Relaxed structures: Pt3Ag2

In Pt3Ag2, a fraction x of the Ag atoms was replaced by Cd. Every composition used one cell of 10 atoms with 4 of these sites, and the atoms and the lattice relaxed.

Pt3Ag2 (C2/m), relaxed in LDA (VASP):
{"group": "C2/m", "cell": {"a": 4.751, "b": 2.751, "c": 11.726, "beta": 97.69}, "sites": [["Ag", "4i", 0.0999, 0.5, 0.7994], ["Pt", "2a", 0, 0, 0], ["Pt", "4i", 0.2001, 0, 0.5995]]}

Pt6CdAg3 (Pm), relaxed in HSE06 (our DFT code):
{"group": "Pm", "cell": {"a": 4.823, "b": 2.788, "c": 11.998, "beta": 97.79}, "sites": [["Ag", "1a", 0.5985, 0, 0.798], ["Ag", "1b", 0.099, 0.5, 0.7982], ["Ag", "1b", 0.9008, 0.5, 0.2019], ["Cd", "1a", 0.401, 0, 0.2025], ["Pt", "1a", 0.1996, 0, 0.5988], ["Pt", "1a", 0.8017, 0, 0.4001], ["Pt", "1a", 0.9987, 0, 0.0006], ["Pt", "1b", 0.3015, 0.5, 0.3992], ["Pt", "1b", 0.4991, 0.5, 0.0017], ["Pt", "1b", 0.7, 0.5, 0.599]]}

Pt3CdAg (P2/m), relaxed in vdW-DF3-opt2 (Quantum ESPRESSO):
{"group": "P2/m", "cell": {"a": 4.871, "b": 2.835, "c": 11.815, "beta": 97.23}, "sites": [["Ag", "2n", 0.0994, 0.5, 0.7983], ["Cd", "2m", 0.4009, 0, 0.2024], ["Pt", "1a", 0, 0, 0], ["Pt", "1e", 0.5, 0.5, 0], ["Pt", "2m", 0.1986, 0, 0.5989], ["Pt", "2n", 0.3005, 0.5, 0.4006]]}

Pt3CdAg (P2/m), relaxed in LDA (VASP):
{"group": "P2/m", "cell": {"a": 4.807, "b": 2.795, "c": 11.668, "beta": 97.31}, "sites": [["Ag", "2n", 0.0994, 0.5, 0.7986], ["Cd", "2m", 0.4007, 0, 0.2021], ["Pt", "1a", 0, 0, 0], ["Pt", "1e", 0.5, 0.5, 0], ["Pt", "2m", 0.1984, 0, 0.5994], ["Pt", "2n", 0.3002, 0.5, 0.4005]]}

Pt3CdAg (P2/m), relaxed in r2SCAN (our DFT code):
{"group": "P2/m", "cell": {"a": 4.867, "b": 2.834, "c": 11.812, "beta": 97.18}, "sites": [["Ag", "2n", 0.0995, 0.5, 0.7984], ["Cd", "2m", 0.401, 0, 0.2025], ["Pt", "1a", 0, 0, 0], ["Pt", "1e", 0.5, 0.5, 0], ["Pt", "2m", 0.1989, 0, 0.5993], ["Pt", "2n", 0.3005, 0.5, 0.3998]]}

Pt3CdAg (P2/m), relaxed in HSE06 (our DFT code):
{"group": "P2/m", "cell": {"a": 4.848, "b": 2.84, "c": 11.811, "beta": 96.94}, "sites": [["Ag", "2n", 0.0995, 0.5, 0.7982], ["Cd", "2m", 0.401, 0, 0.2028], ["Pt", "1a", 0, 0, 0], ["Pt", "1e", 0.5, 0.5, 0], ["Pt", "2m", 0.1996, 0, 0.5991], ["Pt", "2n", 0.3, 0.5, 0.4001]]}

Pt3CdAg (P2/m), relaxed in optB88-vdW (SIESTA):
{"group": "P2/m", "cell": {"a": 4.921, "b": 2.871, "c": 11.925, "beta": 97.01}, "sites": [["Ag", "2n", 0.0985, 0.5, 0.7983], ["Cd", "2m", 0.4018, 0, 0.2026], ["Pt", "1a", 0, 0, 0], ["Pt", "1e", 0.5, 0.5, 0], ["Pt", "2m", 0.1982, 0, 0.5989], ["Pt", "2n", 0.3009, 0.5, 0.4005]]}

Pt6Cd3Ag (Pm), relaxed in r2SCAN (our DFT code):
{"group": "Pm", "cell": {"a": 4.954, "b": 2.87, "c": 11.639, "beta": 97.98}, "sites": [["Ag", "1b", 0.0987, 0.5, 0.7978], ["Cd", "1a", 0.4018, 0, 0.2031], ["Cd", "1a", 0.5989, 0, 0.7974], ["Cd", "1b", 0.9012, 0.5, 0.202], ["Pt", "1a", 0.0035, 0, 0.0021], ["Pt", "1a", 0.1979, 0, 0.5985], ["Pt", "1a", 0.8001, 0, 0.3994], ["Pt", "1b", 0.2994, 0.5, 0.3995], ["Pt", "1b", 0.5003, 0.5, 0.0009], ["Pt", "1b", 0.6983, 0.5, 0.5992]]}

Pt6Cd3Ag (Pm), relaxed in HSE06 (our DFT code):
{"group": "Pm", "cell": {"a": 4.937, "b": 2.899, "c": 11.55, "beta": 97.43}, "sites": [["Ag", "1b", 0.0985, 0.5, 0.7978], ["Cd", "1a", 0.4022, 0, 0.2032], ["Cd", "1a", 0.5984, 0, 0.7971], ["Cd", "1b", 0.9016, 0.5, 0.2024], ["Pt", "1a", 0.0036, 0, 0.0026], ["Pt", "1a", 0.1972, 0, 0.5979], ["Pt", "1a", 0.8003, 0, 0.3994], ["Pt", "1b", 0.2997, 0.5, 0.3994], ["Pt", "1b", 0.5011, 0.5, 0.0013], ["Pt", "1b", 0.6975, 0.5, 0.5987]]}

Pt3Cd2 (C2/m), relaxed in PBEsol (our DFT code):
{"group": "C2/m", "cell": {"a": 4.994, "b": 2.873, "c": 11.477, "beta": 98.52}, "sites": [["Cd", "4i", 0.0991, 0.5, 0.797], ["Pt", "2a", 0, 0, 0], ["Pt", "4i", 0.1997, 0, 0.5992]]}

Pt3Cd2 (C2/m), relaxed in vdW-DF3-opt2 (Quantum ESPRESSO):
{"group": "C2/m", "cell": {"a": 5.039, "b": 2.903, "c": 11.522, "beta": 98.53}, "sites": [["Cd", "4i", 0.0992, 0.5, 0.797], ["Pt", "2a", 0, 0, 0], ["Pt", "4i", 0.1997, 0, 0.5991]]}

Pt3Cd2 (C2/m), relaxed in LDA (VASP):
{"group": "C2/m", "cell": {"a": 4.962, "b": 2.853, "c": 11.448, "beta": 98.5}, "sites": [["Cd", "4i", 0.0992, 0.5, 0.7971], ["Pt", "2a", 0, 0, 0], ["Pt", "4i", 0.1998, 0, 0.599]]}

Pt3Cd2 (C2/m), relaxed in r2SCAN (our DFT code):
{"group": "C2/m", "cell": {"a": 5.047, "b": 2.907, "c": 11.477, "beta": 98.59}, "sites": [["Cd", "4i", 0.0991, 0.5, 0.797], ["Pt", "2a", 0, 0, 0], ["Pt", "4i", 0.1997, 0, 0.5997]]}

Pt3Cd2 (C2/m), relaxed in HSE06 (our DFT code):
{"group": "C2/m", "cell": {"a": 5.032, "b": 2.938, "c": 11.383, "beta": 98.16}, "sites": [["Cd", "4i", 0.0989, 0.5, 0.7966], ["Pt", "2a", 0, 0, 0], ["Pt", "4i", 0.1996, 0, 0.5996]]}

Pt3Cd2 (C2/m), relaxed in optB88-vdW (SIESTA):
{"group": "C2/m", "cell": {"a": 5.095, "b": 2.941, "c": 11.619, "beta": 98.51}, "sites": [["Cd", "4i", 0.0992, 0.5, 0.797], ["Pt", "2a", 0, 0, 0], ["Pt", "4i", 0.1995, 0, 0.5992]]}
